Relaxed structures: CdHgTe2

A uniaxial stress strained CdHgTe2 along [0001]. Positive strain is tensile. Indices refer to the conventional cell of the ordered crystal (R3m). On the cubic axes of the simpler crystal in which Cd and Hg aren't told apart, [0001] is of the type <111>. The atoms and the rest of the lattice relaxed, so that the only stress is the imposed one.

CdHgTe2 (R3m), +1.5% uniaxial strain along [0001], relaxed in PBEsol (GPAW):
{"group": "R3m", "cell": {"a": 4.573, "c": 22.793}, "sites": [["Cd", "3a", 0, 0, 0.9997], ["Hg", "3a", 0, 0, 0.4993], ["Te", "3a", 0, 0, 0.3751], ["Te", "3a", 0, 0, 0.876]]}

CdHgTe2 (R3m), +3% uniaxial strain along [0001], relaxed in PBEsol (GPAW):
{"group": "R3m", "cell": {"a": 4.555, "c": 23.13}, "sites": [["Cd", "3a", 0, 0, 0.9991], ["Hg", "3a", 0, 0, 0.4987], ["Te", "3a", 0, 0, 0.3757], ["Te", "3a", 0, 0, 0.8765]]}

CdHgTe2 (R3m), +4.5% uniaxial strain along [0001], relaxed in PBEsol (GPAW):
{"group": "R3m", "cell": {"a": 4.537, "c": 23.467}, "sites": [["Cd", "3a", 0, 0, 0.9987], ["Hg", "3a", 0, 0, 0.4981], ["Te", "3a", 0, 0, 0.3763], ["Te", "3a", 0, 0, 0.877]]}

CdHgTe2 (R3m), +4.5% uniaxial strain along [0001], other dimensions held, relaxed in PBEsol (GPAW):
{"group": "R3m", "cell": {"a": 4.593, "c": 23.467}, "sites": [["Cd", "3a", 0, 0, 0.0009], ["Hg", "3a", 0, 0, 0.5014], ["Te", "3a", 0, 0, 0.1235], ["Te", "3a", 0, 0, 0.6242]]}
